Relaxed structures: CdMg3S3Te

Biaxial strain was applied to CdMg3S3Te in the (0001) plane. Positive strain is tensile. Indices refer to the conventional cell of the ordered crystal (P3m1). The atoms and the rest of the lattice relaxed, so that the only stress is the imposed one.

CdMg3S3Te (P3m1), -1% biaxial strain in the (0001) plane, relaxed in r2SCAN (VASP):
{"group": "P3m1", "cell": {"a": 4.144, "c": 13.713}, "sites": [["Cd", "1a", 0, 0, 0.7446], ["Mg", "1a", 0, 0, 0.2737], ["Mg", "1c", "2/3", "1/3", 0.5028], ["Mg", "1c", "2/3", "1/3", 0.9809], ["S", "1a", 0, 0, 0.4517], ["S", "1a", 0, 0, 0.9307], ["S", "1c", "2/3", "1/3", 0.6813], ["Te", "1c", "2/3", "1/3", 0.1843]]}

CdMg3S3Te (P3m1), -1% biaxial strain in the (0001) plane, relaxed in PBEsol (VASP):
{"group": "P3m1", "cell": {"a": 4.131, "c": 13.655}, "sites": [["Cd", "1a", 0, 0, 0.7445], ["Mg", "1a", 0, 0, 0.274], ["Mg", "1c", "2/3", "1/3", 0.5036], ["Mg", "1c", "2/3", "1/3", 0.9795], ["S", "1a", 0, 0, 0.4527], ["S", "1a", 0, 0, 0.9297], ["S", "1c", "2/3", "1/3", 0.6829], ["Te", "1c", "2/3", "1/3", 0.1833]]}

CdMg3S3Te (P3m1), +1% biaxial strain in the (0001) plane, relaxed in r2SCAN (VASP):
{"group": "P3m1", "cell": {"a": 4.228, "c": 13.475}, "sites": [["Cd", "1a", 0, 0, 0.742], ["Mg", "1a", 0, 0, 0.2725], ["Mg", "1c", "2/3", "1/3", 0.5015], ["Mg", "1c", "2/3", "1/3", 0.9784], ["S", "1a", 0, 0, 0.4539], ["S", "1a", 0, 0, 0.932], ["S", "1c", "2/3", "1/3", 0.6833], ["Te", "1c", "2/3", "1/3", 0.1864]]}

CdMg3S3Te (P3m1), +1% biaxial strain in the (0001) plane, relaxed in PBEsol (VASP):
{"group": "P3m1", "cell": {"a": 4.214, "c": 13.393}, "sites": [["Cd", "1a", 0, 0, 0.742], ["Mg", "1a", 0, 0, 0.2727], ["Mg", "1c", "2/3", "1/3", 0.5018], ["Mg", "1c", "2/3", "1/3", 0.9765], ["S", "1a", 0, 0, 0.4552], ["S", "1a", 0, 0, 0.9315], ["S", "1c", "2/3", "1/3", 0.685], ["Te", "1c", "2/3", "1/3", 0.1853]]}

CdMg3S3Te (P3m1), +2% biaxial strain in the (0001) plane, relaxed in r2SCAN (VASP):
{"group": "P3m1", "cell": {"a": 4.27, "c": 13.35}, "sites": [["Cd", "1a", 0, 0, 0.7407], ["Mg", "1a", 0, 0, 0.2719], ["Mg", "1c", "2/3", "1/3", 0.5008], ["Mg", "1c", "2/3", "1/3", 0.9769], ["S", "1a", 0, 0, 0.4551], ["S", "1a", 0, 0, 0.9327], ["S", "1c", "2/3", "1/3", 0.6845], ["Te", "1c", "2/3", "1/3", 0.1875]]}

CdMg3S3Te (P3m1), +2% biaxial strain in the (0001) plane, relaxed in PBEsol (VASP):
{"group": "P3m1", "cell": {"a": 4.256, "c": 13.253}, "sites": [["Cd", "1a", 0, 0, 0.7406], ["Mg", "1a", 0, 0, 0.2721], ["Mg", "1c", "2/3", "1/3", 0.5009], ["Mg", "1c", "2/3", "1/3", 0.9749], ["S", "1a", 0, 0, 0.4565], ["S", "1a", 0, 0, 0.9323], ["S", "1c", "2/3", "1/3", 0.6862], ["Te", "1c", "2/3", "1/3", 0.1865]]}

CdMg3S3Te (P3m1), +2% biaxial strain in the (0001) plane, other dimensions held, relaxed in r2SCAN (VASP):
{"group": "P3m1", "cell": {"a": 4.27, "c": 13.594}, "sites": [["Cd", "1a", 0, 0, 0.7419], ["Mg", "1a", 0, 0, 0.2722], ["Mg", "1c", "2/3", "1/3", 0.5019], ["Mg", "1c", "2/3", "1/3", 0.9786], ["S", "1a", 0, 0, 0.4535], ["S", "1a", 0, 0, 0.9315], ["S", "1c", "2/3", "1/3", 0.6835], ["Te", "1c", "2/3", "1/3", 0.1869]]}

CdMg3S3Te (P3m1), +2% biaxial strain in the (0001) plane, other dimensions held, relaxed in PBEsol (VASP):
{"group": "P3m1", "cell": {"a": 4.256, "c": 13.526}, "sites": [["Cd", "1a", 0, 0, 0.7419], ["Mg", "1a", 0, 0, 0.2725], ["Mg", "1c", "2/3", "1/3", 0.5023], ["Mg", "1c", "2/3", "1/3", 0.9769], ["S", "1a", 0, 0, 0.4547], ["S", "1a", 0, 0, 0.9308], ["S", "1c", "2/3", "1/3", 0.6851], ["Te", "1c", "2/3", "1/3", 0.1859]]}
